Relaxed structures: YAuIn

One point defect at a time was put into YAuIn: Y vacancy; Au-on-Y antisite; Y-on-In antisite. The perfect cell has 27 atoms. Its lattice was held, and the atoms relaxed.

A neutral Y vacancy in YAuIn (P31m), 27-atom cell, relaxed in r2SCAN:
26
Lattice="-3.837 6.646 4.0259 -3.837 -6.646 4.0259 7.6741 0 4.0259" pbc="T T T"
In -0.929 -1.76 1.945
In 1.989 -0.075 1.945
In -1.071 1.855 2.162
Y -2.267 -3.939 4.021
Y 1.558 -2.698 4.003
Y -3.155 0.009 4.03
Au -0.011 0.019 3.992
Y 4.544 -0.007 4.021
Y 1.57 2.737 4.03
In -1.051 1.82 5.928
In 2.837 -4.913 6.014
Au -0.008 -4.439 6.036
Au -3.783 -2.214 5.965
Au 3.848 -2.212 6.036
In -0.955 -1.705 6.043
In 1.954 -0.026 6.043
Au 3.809 2.17 5.965
In -5.71 -0.11 6.109
Au -3.872 2.16 6.105
Au 0.065 4.434 6.105
In 2.951 4.89 6.109
Au 3.779 -6.546 8.091
Y 1.57 -2.72 8.052
Y -3.099 -0.013 8.051
Au -0.005 0.008 8.065
Y 1.561 2.677 8.051

A neutral Y vacancy in YAuIn (P31m), 27-atom cell, relaxed in PBEsol:
26
Lattice="-3.809 6.5973 3.9727 -3.809 -6.5973 3.9727 7.6179 0 3.9727" pbc="T T T"
In -0.931 -1.755 1.919
In 1.985 -0.071 1.919
In -1.065 1.845 2.134
Y 1.55 -2.685 3.946
Au -0.005 0.009 3.934
Y -2.253 -3.907 3.969
Y -3.13 0.01 3.975
Y 4.511 -0.002 3.969
Y 1.556 2.716 3.975
In -1.042 1.805 5.844
In 2.813 -4.872 5.936
Au -3.761 -2.193 5.897
Au 3.78 2.16 5.897
Au -0.007 -4.404 5.954
Au 3.818 -2.196 5.954
In -0.953 -1.699 5.957
In -5.663 -0.102 6.036
In 1.948 -0.025 5.957
Au -3.842 2.146 6.018
Au 0.062 4.4 6.018
In 2.92 4.853 6.036
Y 1.557 -2.697 7.948
Y -3.071 -0.016 7.946
Y 1.55 2.651 7.946
Au 3.75 -6.494 7.992
Au -0.003 0.005 7.956

A neutral Au-on-Y antisite in YAuIn (P31m), 27-atom cell, relaxed in r2SCAN:
27
Lattice="-3.837 6.646 4.0259 -3.837 -6.646 4.0259 7.6741 0 4.0259" pbc="T T T"
In -0.933 -1.759 1.954
In 1.99 -0.071 1.954
In -1.063 1.84 2.176
Y -2.271 -3.93 4.031
Y 1.565 -2.711 3.995
Y -3.122 -0.003 4.034
Au 0.007 -0.012 3.998
Y 4.539 0.002 4.031
Y 1.564 2.703 4.034
Au -2.333 4.042 4.008
In -1.038 1.797 5.904
In 2.839 -4.918 6.023
Au -0.002 -4.444 6.034
Au -3.805 -2.22 6.002
Au 3.849 -2.22 6.034
Au 3.825 2.185 6.002
In -0.964 -1.718 6.063
In -5.69 -0.071 6.076
In 1.969 -0.025 6.063
Au -3.843 2.18 6.077
Au 0.033 4.418 6.077
In 2.907 4.892 6.076
Y -3.107 -0.014 8.045
Y 1.565 2.683 8.045
Au 3.791 -6.567 8.07
Y 1.567 -2.714 8.065
Au -0.003 0.005 8.072

A neutral Au-on-Y antisite in YAuIn (P31m), 27-atom cell, relaxed in PBEsol:
27
Lattice="-3.809 6.5973 3.9727 -3.809 -6.5973 3.9727 7.6179 0 3.9727" pbc="T T T"
In -0.937 -1.751 1.928
In 1.985 -0.064 1.928
In -1.049 1.817 2.138
Y 1.556 -2.696 3.934
Au 0.014 -0.024 3.947
Y -2.257 -3.898 3.978
Y -3.092 -0.005 3.98
Y 4.504 0.005 3.978
Y 1.55 2.675 3.98
Au -2.322 4.022 3.96
In -1.027 1.779 5.825
In 2.814 -4.874 5.948
Au -3.785 -2.204 5.94
Au 3.801 2.176 5.94
Au 0 -4.408 5.954
Au 3.818 -2.204 5.954
In -0.963 -1.715 5.982
In -5.642 -0.06 5.999
In 1.967 -0.023 5.982
Au -3.81 2.17 5.98
Au 0.026 4.385 5.98
In 2.873 4.856 5.999
Y -3.082 -0.013 7.939
Y 1.553 2.663 7.939
Au 3.766 -6.524 7.964
Y 1.553 -2.69 7.969
Au -0.004 0.006 7.962

A neutral Y-on-In antisite in YAuIn (P31m), 27-atom cell, relaxed in r2SCAN:
27
Lattice="-3.837 6.646 4.0259 -3.837 -6.646 4.0259 7.6741 0 4.0259" pbc="T T T"
In -1.018 -1.696 1.995
In 1.978 0.034 1.995
Y -0.926 1.605 2.04
Y -2.201 -3.928 3.973
Y 1.586 -2.747 4.041
Y 4.502 -0.058 3.973
Y -2.326 4.029 4.028
Y -3.138 -0.058 4.103
Au 0.062 -0.107 4.094
Y 1.619 2.689 4.103
In -1.012 1.753 5.906
In -5.671 0.01 5.994
Au -3.845 2.249 6.01
Au -0.025 4.455 6.01
In 2.828 4.916 5.994
In 2.825 -4.893 6.136
Au 0.007 -4.419 6.053
Au -3.846 -2.294 6.055
Au 3.823 -2.216 6.053
In -1.02 -1.725 6.104
In 2.004 0.021 6.104
Au 3.91 2.184 6.055
Y 1.508 -2.611 8.031
Y -3.107 0.028 8.029
Y 1.529 2.705 8.029
Au -0.061 0.105 8.056
Au 0.016 -0.028 12.005

A neutral Y-on-In antisite in YAuIn (P31m), 27-atom cell, relaxed in PBEsol:
27
Lattice="-3.809 6.5973 3.9727 -3.809 -6.5973 3.9727 7.6179 0 3.9727" pbc="T T T"
In -1.011 -1.687 1.969
In 1.967 0.032 1.969
Y -0.926 1.604 2.011
Y -2.185 -3.905 3.923
Y 4.474 -0.06 3.923
Y 1.573 -2.725 3.985
Y -3.097 -0.06 4.047
Au 0.061 -0.105 4.045
Y 1.601 2.653 4.047
Y -2.312 4.004 3.979
In -1.007 1.744 5.835
In -5.621 0.012 5.91
Au -3.815 2.232 5.92
Au -0.025 4.42 5.92
In 2.801 4.874 5.91
In 2.799 -4.849 6.049
Au 0.006 -4.39 5.981
Au -3.82 -2.268 5.977
Au 3.799 -2.2 5.981
In -1.018 -1.725 6.029
In 2.003 0.02 6.029
Au 3.874 2.175 5.977
Y 1.495 -2.59 7.922
Y -3.086 0.032 7.924
Au -0.058 0.1 7.948
Y 1.515 2.688 7.924
Au 0.015 -0.026 11.843
